Relaxed structures: TaWS2Se2

In TaWS2Se2, one Ta atom in 6 (next to 3 S and 3 Se) was replaced by Y, Nb or Bi. All runs used one cell of 36 atoms, in which the atoms and the lattice relaxed.

TaWS2Se2 (P3m1), relaxed in PBE+D3(BJ) (VASP):
{"group": "P3m1", "cell": {"a": 3.286, "c": 24.794}, "sites": [["S", "1b", "1/3", "2/3", 0.8138], ["S", "1b", "1/3", "2/3", 0.9373], ["S", "1c", "2/3", "1/3", 0.1867], ["S", "1c", "2/3", "1/3", 0.5614], ["Se", "1b", "1/3", "2/3", 0.3048], ["Se", "1b", "1/3", "2/3", 0.4447], ["Se", "1c", "2/3", "1/3", 0.0572], ["Se", "1c", "2/3", "1/3", 0.6944], ["Ta", "1b", "1/3", "2/3", 0.6237], ["Ta", "1c", "2/3", "1/3", 0.3747], ["W", "1b", "1/3", "2/3", 0.1257], ["W", "1c", "2/3", "1/3", 0.8756]]}

Y substituting for Ta (next to 3 S and 3 Se) in TaWS2Se2 (P3m1), 1 in 6, relaxed in PBE+D3(BJ) (VASP):
{"group": "P31m", "cell": {"a": 5.759, "c": 24.713}, "sites": [["S", "1a", 0, 0, 0.0624], ["S", "1a", 0, 0, 0.1852], ["S", "2b", "1/3", "2/3", 0.0624], ["S", "2b", "1/3", "2/3", 0.1852], ["S", "3c", 0, 0.6104, 0.4412], ["S", "3c", 0, 0.6667, 0.8132], ["Se", "1a", 0, 0, 0.5544], ["Se", "1a", 0, 0, 0.6941], ["Se", "2b", "1/3", "2/3", 0.5555], ["Se", "2b", "1/3", "2/3", 0.6941], ["Se", "3c", 0, 0.6632, 0.3052], ["Se", "3c", 0, 0.6667, 0.9419], ["Ta", "2b", "1/3", "2/3", 0.3739], ["Ta", "3c", 0, 0.667, 0.6245], ["W", "1a", 0, 0, 0.8739], ["W", "2b", "1/3", "2/3", 0.8739], ["W", "3c", 0, 0.6666, 0.1238], ["Y", "1a", 0, 0, 0.391]]}

Nb substituting for Ta (next to 3 S and 3 Se) in TaWS2Se2 (P3m1), 1 in 6, relaxed in PBE+D3(BJ) (VASP):
{"group": "P31m", "cell": {"a": 5.69, "c": 24.78}, "sites": [["Nb", "1a", 0, 0, 0.376], ["S", "1a", 0, 0, 0.0627], ["S", "1a", 0, 0, 0.1863], ["S", "2b", "1/3", "2/3", 0.0627], ["S", "2b", "1/3", "2/3", 0.1863], ["S", "3c", 0, 0.6662, 0.4387], ["S", "3c", 0, 0.6667, 0.8133], ["Se", "1a", 0, 0, 0.5551], ["Se", "1a", 0, 0, 0.6951], ["Se", "2b", "1/3", "2/3", 0.5552], ["Se", "2b", "1/3", "2/3", 0.6951], ["Se", "3c", 0, 0.6662, 0.3057], ["Se", "3c", 0, "2/3", 0.9428], ["Ta", "2b", "1/3", "2/3", 0.3766], ["Ta", "3c", 0, 0.6667, 0.6251], ["W", "1a", 0, 0, 0.8743], ["W", "2b", "1/3", "2/3", 0.8743], ["W", "3c", 0, 0.6667, 0.1245]]}

Bi substituting for Ta (next to 3 S and 3 Se) in TaWS2Se2 (P3m1), 1 in 6, relaxed in PBE+D3(BJ) (VASP):
{"group": "P31m", "cell": {"a": 5.76, "c": 24.83}, "sites": [["Bi", "1a", 0, 0, 0.3792], ["S", "1a", 0, 0, 0.0618], ["S", "1a", 0, 0, 0.1843], ["S", "2b", "1/3", "2/3", 0.0618], ["S", "2b", "1/3", "2/3", 0.1839], ["S", "3c", 0, 0.6143, 0.4429], ["S", "3c", 0, 0.6666, 0.8137], ["Se", "1a", 0, 0, 0.5563], ["Se", "1a", 0, 0, 0.6954], ["Se", "2b", "1/3", "2/3", 0.5572], ["Se", "2b", "1/3", "2/3", 0.6952], ["Se", "3c", 0, 0.6313, 0.3031], ["Se", "3c", 0, 0.6667, 0.9418], ["Ta", "2b", "1/3", "2/3", 0.3766], ["Ta", "3c", 0, 0.6674, 0.6261], ["W", "1a", 0, 0, 0.8741], ["W", "2b", "1/3", "2/3", 0.8741], ["W", "3c", 0, 0.6668, 0.1229]]}
